Relaxed structures: CdAl2Se4

Biaxial strain was applied to CdAl2Se4 in the (001) plane. Positive strain is tensile. The atoms and the rest of the lattice relaxed, so that the only stress is the imposed one.

CdAl2Se4 (I-4), -0.8% biaxial strain in the (001) plane, relaxed in r2SCAN (VASP):
{"group": "I-4", "cell": {"a": 5.774, "c": 10.863}, "sites": [["Al", "2b", 0, 0, 0.5], ["Al", "2c", 0, 0.5, 0.25], ["Cd", "2a", 0, 0, 0], ["Se", "8g", 0.2292, 0.7682, 0.6367]]}

CdAl2Se4 (I-4), -0.8% biaxial strain in the (001) plane, relaxed in PBEsol (VASP):
{"group": "I-4", "cell": {"a": 5.697, "c": 10.837}, "sites": [["Al", "2b", 0, 0, 0.5], ["Al", "2c", 0, 0.5, 0.25], ["Cd", "2a", 0, 0, 0], ["Se", "8g", 0.2239, 0.7595, 0.6391]]}

CdAl2Se4 (I-4), -0.8% biaxial strain in the (001) plane, relaxed in LDA (CP2K):
{"group": "I-4", "cell": {"a": 5.625, "c": 10.774}, "sites": [["Al", "2b", 0, 0, 0.5], ["Al", "2c", 0, 0.5, 0.25], ["Cd", "2a", 0, 0, 0], ["Se", "8g", 0.2217, 0.7573, 0.6399]]}

CdAl2Se4 (I-4), +0.8% biaxial strain in the (001) plane, relaxed in r2SCAN (VASP):
{"group": "I-4", "cell": {"a": 5.867, "c": 10.659}, "sites": [["Al", "2b", 0, 0, 0.5], ["Al", "2c", 0, 0.5, 0.25], ["Cd", "2a", 0, 0, 0], ["Se", "8g", 0.229, 0.2316, 0.3635]]}

CdAl2Se4 (I-4), +0.8% biaxial strain in the (001) plane, relaxed in LDA (CP2K):
{"group": "I-4", "cell": {"a": 5.716, "c": 10.575}, "sites": [["Al", "2b", 0, 0, 0.5], ["Al", "2c", 0, 0.5, 0.25], ["Cd", "2a", 0, 0, 0], ["Se", "8g", 0.2242, 0.76, 0.64]]}

CdAl2Se4 (I-4), +1.6% biaxial strain in the (001) plane, relaxed in r2SCAN (VASP):
{"group": "I-4", "cell": {"a": 5.914, "c": 10.553}, "sites": [["Al", "2b", 0, 0, 0.5], ["Al", "2c", 0, 0.5, 0.25], ["Cd", "2a", 0, 0, 0], ["Se", "8g", 0.2277, 0.2327, 0.3636]]}

CdAl2Se4 (I-4), +1.6% biaxial strain in the (001) plane, relaxed in LDA (CP2K):
{"group": "I-4", "cell": {"a": 5.761, "c": 10.471}, "sites": [["Al", "2b", 0, 0, 0.5], ["Al", "2c", 0, 0.5, 0.25], ["Cd", "2a", 0, 0, 0], ["Se", "8g", 0.2255, 0.7614, 0.64]]}

CdAl2Se4 (I-4), +1.6% biaxial strain in the (001) plane, other dimensions held, relaxed in r2SCAN (VASP):
{"group": "I-4", "cell": {"a": 5.914, "c": 10.761}, "sites": [["Al", "2b", 0, 0, 0.5], ["Al", "2c", 0, 0.5, 0.25], ["Cd", "2a", 0, 0, 0], ["Se", "8g", 0.2259, 0.2342, 0.3649]]}

CdAl2Se4 (I-4), +1.6% biaxial strain in the (001) plane, other dimensions held, relaxed in PBEsol (VASP):
{"group": "I-4", "cell": {"a": 5.835, "c": 10.74}, "sites": [["Al", "2b", 0, 0, 0.5], ["Al", "2c", 0, 0.5, 0.25], ["Cd", "2a", 0, 0, 0], ["Se", "8g", 0.2293, 0.7655, 0.6376]]}

CdAl2Se4 (I-4), +1.6% biaxial strain in the (001) plane, other dimensions held, relaxed in LDA (CP2K):
{"group": "I-4", "cell": {"a": 5.761, "c": 10.676}, "sites": [["Al", "2b", 0, 0, 0.5], ["Al", "2c", 0, 0.5, 0.25], ["Cd", "2a", 0, 0, 0], ["Se", "8g", 0.2269, 0.763, 0.6386]]}
